Relaxed structures: CaGa2O4

In CaGa2O4, every Ca atom was replaced by Mg, Sr or Ba. Each began in the structure of CaGa2O4, and the atoms and the lattice relaxed within its symmetry.

CaGa2O4 (Pnma), relaxed in r2SCAN (VASP):
{"group": "Pnma", "cell": {"a": 9.135, "b": 2.991, "c": 10.597}, "sites": [["Ca", "4c", 0.2424, 0.25, 0.845], ["Ga", "4c", 0.0642, 0.25, 0.6116], ["Ga", "4c", 0.0826, 0.25, 0.104], ["O", "4c", 0.0268, 0.75, 0.2163], ["O", "4c", 0.0816, 0.25, 0.4277], ["O", "4c", 0.1176, 0.75, 0.978], ["O", "4c", 0.2041, 0.75, 0.6606]]}

CaGa2O4 (Pnma), relaxed in PBEsol (VASP):
{"group": "Pnma", "cell": {"a": 9.112, "b": 2.995, "c": 10.568}, "sites": [["Ca", "4c", 0.2427, 0.25, 0.8455], ["Ga", "4c", 0.065, 0.25, 0.6115], ["Ga", "4c", 0.0821, 0.25, 0.1044], ["O", "4c", 0.0268, 0.75, 0.2166], ["O", "4c", 0.0825, 0.25, 0.4276], ["O", "4c", 0.1183, 0.75, 0.9774], ["O", "4c", 0.2045, 0.75, 0.662]]}

MgGa2O4 (Pnma), relaxed in PBEsol (VASP):
{"group": "Pnma", "cell": {"a": 9.044, "b": 2.897, "c": 10.173}, "sites": [["Ga", "4c", 0.0628, 0.25, 0.6178], ["Ga", "4c", 0.089, 0.25, 0.1031], ["Mg", "4c", 0.2459, 0.75, 0.3492], ["O", "4c", 0.05, 0.75, 0.2205], ["O", "4c", 0.094, 0.25, 0.4311], ["O", "4c", 0.1218, 0.75, 0.9645], ["O", "4c", 0.199, 0.75, 0.6778]]}

SrGa2O4 (Pnma), relaxed in r2SCAN (VASP):
{"group": "Pnma", "cell": {"a": 9.41, "b": 3.036, "c": 10.841}, "sites": [["Ga", "4c", 0.0653, 0.25, 0.6083], ["Ga", "4c", 0.0798, 0.25, 0.1033], ["O", "4c", 0.025, 0.75, 0.2156], ["O", "4c", 0.0734, 0.25, 0.427], ["O", "4c", 0.1131, 0.75, 0.9836], ["O", "4c", 0.2031, 0.75, 0.65], ["Sr", "4c", 0.243, 0.25, 0.8441]]}

SrGa2O4 (Pnma), relaxed in PBEsol (VASP):
{"group": "Pnma", "cell": {"a": 9.38, "b": 3.04, "c": 10.814}, "sites": [["Ga", "4c", 0.0658, 0.25, 0.6084], ["Ga", "4c", 0.0798, 0.25, 0.1036], ["O", "4c", 0.0252, 0.75, 0.2158], ["O", "4c", 0.0743, 0.25, 0.4269], ["O", "4c", 0.1139, 0.75, 0.9832], ["O", "4c", 0.2033, 0.75, 0.6514], ["Sr", "4c", 0.243, 0.25, 0.8444]]}

BaGa2O4 (Pnma), relaxed in PBEsol (VASP):
{"group": "Pnma", "cell": {"a": 9.518, "b": 3.033, "c": 11.884}, "sites": [["Ba", "4c", 0.2388, 0.25, 0.8303], ["Ga", "4c", 0.079, 0.25, 0.5868], ["Ga", "4c", 0.0801, 0.25, 0.0927], ["O", "4c", 0.0407, 0.75, 0.195], ["O", "4c", 0.0658, 0.25, 0.4243], ["O", "4c", 0.1158, 0.75, 0.9806], ["O", "4c", 0.1969, 0.75, 0.6326]]}

SrGa2O4 (Pnma), held on the lattice of CaGa2O4, relaxed in r2SCAN (VASP):
{"group": "Pnma", "cell": {"a": 9.136, "b": 2.991, "c": 10.597}, "sites": [["Ga", "4c", 0.0672, 0.25, 0.6084], ["Ga", "4c", 0.0797, 0.25, 0.1042], ["O", "4c", 0.0227, 0.75, 0.217], ["O", "4c", 0.0741, 0.25, 0.4263], ["O", "4c", 0.1148, 0.75, 0.9839], ["O", "4c", 0.2058, 0.75, 0.6501], ["Sr", "4c", 0.2432, 0.25, 0.844]]}

SrGa2O4 (Pnma), held on the lattice of CaGa2O4, relaxed in PBEsol (VASP):
{"group": "Pnma", "cell": {"a": 9.112, "b": 2.995, "c": 10.569}, "sites": [["Ga", "4c", 0.0679, 0.25, 0.6084], ["Ga", "4c", 0.0796, 0.25, 0.1046], ["O", "4c", 0.0228, 0.75, 0.2172], ["O", "4c", 0.0748, 0.25, 0.4261], ["O", "4c", 0.1157, 0.75, 0.9837], ["O", "4c", 0.2059, 0.75, 0.6515], ["Sr", "4c", 0.2433, 0.25, 0.8444]]}
